Relaxed structures: GaAl2PAs2

In GaAl2PAs2, every Ga atom was replaced by B or In. Each began in the structure of GaAl2PAs2, and the atoms and the lattice relaxed within its symmetry.

GaAl2PAs2 (Imm2), relaxed in PBE (Quantum ESPRESSO):
{"group": "Imm2", "cell": {"a": 4.005, "b": 12.003, "c": 5.655}, "sites": [["Al", "4d", 0, 0.162, 0.9944], ["As", "4d", 0, 0.3336, 0.7497], ["Ga", "2b", 0, 0.5, 0.0114], ["P", "2a", 0, 0, 0.7506]]}

GaAl2PAs2 (Imm2), relaxed in PBE+D3(BJ) (GPAW):
{"group": "Imm2", "cell": {"a": 3.971, "b": 11.894, "c": 5.604}, "sites": [["Al", "4d", 0, 0.1622, 0.9947], ["As", "4d", 0, 0.3332, 0.7492], ["Ga", "2b", 0, 0.5, 0.0105], ["P", "2a", 0, 0, 0.7517]]}

BAl2PAs2 (Imm2), relaxed in PBE+D3(BJ) (GPAW):
{"group": "Imm2", "cell": {"a": 3.67, "b": 11.265, "c": 5.39}, "sites": [["Al", "4d", 0, 0.158, 0.9908], ["As", "4d", 0, 0.3503, 0.7794], ["B", "2b", 0, 0.5, 0.0075], ["P", "2a", 0, 0, 0.7021]]}

InAl2PAs2 (Imm2), relaxed in PBE (Quantum ESPRESSO):
{"group": "Imm2", "cell": {"a": 4.108, "b": 12.264, "c": 5.805}, "sites": [["Al", "4d", 0, 0.1642, 0.995], ["As", "4d", 0, 0.3254, 0.7363], ["In", "2b", 0, 0.5, 0.0106], ["P", "2a", 0, 0, 0.7769]]}

InAl2PAs2 (Imm2), relaxed in PBE+D3(BJ) (GPAW):
{"group": "Imm2", "cell": {"a": 4.063, "b": 12.132, "c": 5.739}, "sites": [["Al", "4d", 0, 0.1643, 0.0046], ["As", "4d", 0, 0.3256, 0.2633], ["In", "2b", 0, 0.5, 0.9901], ["P", "2a", 0, 0, 0.2239]]}

InAl2PAs2 (Imm2), held on the lattice of GaAl2PAs2, relaxed in PBE (Quantum ESPRESSO):
{"group": "Imm2", "cell": {"a": 4.005, "b": 12.003, "c": 5.655}, "sites": [["Al", "4d", 0, 0.1642, 0.9954], ["As", "4d", 0, 0.3251, 0.7365], ["In", "2b", 0, 0.5, 0.0092], ["P", "2a", 0, 0, 0.7771]]}

InAl2PAs2 (Imm2), held on the lattice of GaAl2PAs2, relaxed in PBE+D3(BJ) (GPAW):
{"group": "Imm2", "cell": {"a": 3.972, "b": 11.894, "c": 5.605}, "sites": [["Al", "4d", 0, 0.1642, 0.9958], ["As", "4d", 0, 0.3252, 0.7368], ["In", "2b", 0, 0.5, 0.0086], ["P", "2a", 0, 0, 0.7763]]}
